Relaxed structures: Sn2O3

Biaxial strain was applied to Sn2O3 in the (0001) plane. Positive strain is tensile. The atoms and the rest of the lattice relaxed, so that the only stress is the imposed one.

Sn2O3 (R-3), -1.2% biaxial strain in the (0001) plane, relaxed in r2SCAN+rVV10 (our DFT code):
{"group": "R-3", "cell": {"a": 5.25, "c": 20.856}, "sites": [["O", "18f", 0.001, 0.6545, 0.0541], ["Sn", "6c", 0, 0, 0.1077], ["Sn", "6c", 0, 0, 0.333]]}

Sn2O3 (R-3), -1.2% biaxial strain in the (0001) plane, relaxed in rVV10 (our DFT code):
{"group": "R-3", "cell": {"a": 5.385, "c": 20.496}, "sites": [["O", "18f", 0.0004, 0.6503, 0.0563], ["Sn", "6c", 0, 0, 0.1102], ["Sn", "6c", 0, 0, 0.3333]]}

Sn2O3 (R-3), -1.2% biaxial strain in the (0001) plane, relaxed in LDA (SIESTA) (doubtful: it relaxed to a cell whose proportions differ from the given one's by over 8%):
{"group": "R-3", "cell": {"a": 5.328, "c": 19.54}, "sites": [["O", "18f", 0, 0.6468, 0.9413], ["Sn", "6c", 0, 0, 0.1139], ["Sn", "6c", 0, 0, 0.3335]]}

Sn2O3 (R-3), +1.2% biaxial strain in the (0001) plane, relaxed in r2SCAN+rVV10 (our DFT code):
{"group": "R-3", "cell": {"a": 5.378, "c": 20.336}, "sites": [["O", "18f", 0.0009, 0.3479, 0.0541], ["Sn", "6c", 0, 0, 0.1068], ["Sn", "6c", 0, 0, 0.3331]]}

Sn2O3 (R-3), +1.2% biaxial strain in the (0001) plane, relaxed in rVV10 (our DFT code):
{"group": "R-3", "cell": {"a": 5.515, "c": 19.829}, "sites": [["O", "18f", 0.0001, 0.6486, 0.0568], ["Sn", "6c", 0, 0, 0.1101], ["Sn", "6c", 0, 0, 0.3335]]}

Sn2O3 (R-3), +1.2% biaxial strain in the (0001) plane, relaxed in LDA (SIESTA) (doubtful: it relaxed to a cell whose proportions differ from the given one's by over 8%):
{"group": "R-3", "cell": {"a": 5.458, "c": 18.794}, "sites": [["O", "18f", 0.0008, 0.3553, 0.9404], ["Sn", "6c", 0, 0, 0.1145], ["Sn", "6c", 0, 0, 0.3339]]}

Sn2O3 (R-3), +2.4% biaxial strain in the (0001) plane, relaxed in r2SCAN+rVV10 (our DFT code):
{"group": "R-3", "cell": {"a": 5.442, "c": 20.058}, "sites": [["O", "18f", 0.0008, 0.6523, 0.0541], ["Sn", "6c", 0, 0, 0.1064], ["Sn", "6c", 0, 0, 0.3331]]}

Sn2O3 (R-3), +2.4% biaxial strain in the (0001) plane, relaxed in rVV10 (our DFT code):
{"group": "R-3", "cell": {"a": 5.581, "c": 19.475}, "sites": [["O", "18f", 0.0002, 0.6479, 0.9428], ["Sn", "6c", 0, 0, 0.1103], ["Sn", "6c", 0, 0, 0.3337]]}

Sn2O3 (R-3), +2.4% biaxial strain in the (0001) plane, relaxed in LDA (SIESTA) (doubtful: it relaxed to a cell whose proportions differ from the given one's by over 8%):
{"group": "R-3", "cell": {"a": 5.523, "c": 18.414}, "sites": [["O", "18f", 0.0014, 0.3565, 0.9399], ["Sn", "6c", 0, 0, 0.1148], ["Sn", "6c", 0, 0, 0.3343]]}

Sn2O3 (R-3), +2.4% biaxial strain in the (0001) plane, other dimensions held, relaxed in r2SCAN+rVV10 (our DFT code):
{"group": "R-3", "cell": {"a": 5.442, "c": 20.601}, "sites": [["O", "18f", 0.0006, 0.6523, 0.0528], ["Sn", "6c", 0, 0, 0.1038], ["Sn", "6c", 0, 0, 0.3331]]}

Sn2O3 (R-3), +2.4% biaxial strain in the (0001) plane, other dimensions held, relaxed in rVV10 (our DFT code):
{"group": "R-3", "cell": {"a": 5.581, "c": 20.168}, "sites": [["O", "18f", 0, 0.6484, 0.9447], ["Sn", "6c", 0, 0, 0.1067], ["Sn", "6c", 0, 0, 0.3335]]}

Sn2O3 (R-3), +2.4% biaxial strain in the (0001) plane, other dimensions held, relaxed in LDA (SIESTA) (doubtful: it relaxed to a cell whose proportions differ from the given one's by over 8%):
{"group": "R-3", "cell": {"a": 5.523, "c": 19.169}, "sites": [["O", "18f", 0.0007, 0.355, 0.9423], ["Sn", "6c", 0, 0, 0.1104], ["Sn", "6c", 0, 0, 0.3338]]}
